Relaxed structures: GeS

In a sheet of GeS, every S atom was replaced by O, Se or Te. Each began in the structure of GeS, and the atoms and the in-plane lattice relaxed within its symmetry.

A sheet of GeS, relaxed in PBE (Quantum ESPRESSO):
4
Lattice="3.6523 0 0 0 4.5003 0 0 0 15.687" pbc="T T F"
Ge 0.913 1.654 6.568
S 2.739 0.012 6.775
S 0.913 2.262 8.912
Ge 2.739 3.904 9.119

A sheet of GeO, relaxed in PBE (Quantum ESPRESSO):
4
Lattice="3.0032 0 0 0 4.6456 0 0 0 15.1166" pbc="T T F"
Ge 0.751 1.357 6.447
O 2.252 0.363 7.224
O 0.751 2.686 7.892
Ge 2.252 3.68 8.669

A sheet of GeSe, held on the lattice of GeS, relaxed in PBE (Quantum ESPRESSO):
4
Lattice="3.6523 0 0 0 4.5008 0 0 0 15.687" pbc="T T F"
Ge 0.913 1.735 6.595
Se 2.739 4.432 6.567
Se 0.913 2.181 9.12
Ge 2.739 3.986 9.092
